Crystal record: TaNbCo4 (P-6m2)

The starting structure is that of TaCo2 (P6_3/mmc), with half of the Ta replaced by Nb in one ordered arrangement.

How was it computed?
VASP relaxed the cell in PBE, with PBE PAW potentials (Co, Nb_sv, Ta_pv), a 450 eV cutoff, Gaussian smearing of 0.1 eV. A copy was also relaxed with the machine-learned potential PET-OMat-S.

Computing times, on virtual CPUs of a shared server
Method | k-points | One run
PBE (VASP) | 8×8×5 | 2.1 min on 16 CPUs
PET-OMat-S | n/a | under 1 s on 1 CPU
One run is the wall time to compute the 12-atom cell from scratch, at fixed geometry with those k-points, plus any analysis of its bands, orbitals and charges, which differs between methods.

The density of states is a broadened average over interpolated bands, and can be 20% or more from the value at the Fermi level itself. The spins were started parallel, and another order may lie lower. The k-mesh alone can make changes of about 3% in the density of states, so its trend here is hardly resolved.

Where are the atoms?
data_TaNbCo4
_symmetry_space_group_name_H-M 'P-6m2'
_symmetry_Int_Tables_number 187
_cell_length_a 4.767
_cell_length_b 4.767
_cell_length_c 7.729
_cell_angle_alpha 90
_cell_angle_beta 90
_cell_angle_gamma 120
loop_
_atom_site_label
_atom_site_fract_x
_atom_site_fract_y
_atom_site_fract_z
Co1 0.1685 0.337 0.5
Co2 0.3377 0.1689 0
Co3 0 0 0.2498
Nb1 0.3333 0.6667 0.1851
Ta1 0.6667 0.3333 0.3138

What does the calculation predict?
Formation energy (eV/atom): PBE gives −0.190, PET-OMat-S gives −0.185
Spin moment per atom (μB): PBE gives 0.31
Volume per atom (Å³): PBE gives 12.67, PET-OMat-S gives 12.65
Bulk modulus (GPa): PET-OMat-S gives 208
Density of states within 0.4 eV of E_F (states/eV per atom): PBE gives 1.48

It has no band gap in PBE, and the states at the Fermi level are mainly Co d.

What is known of its stability?
At 0 K, PET-OMat-S finds no imaginary vibration in a supercell of 48 atoms.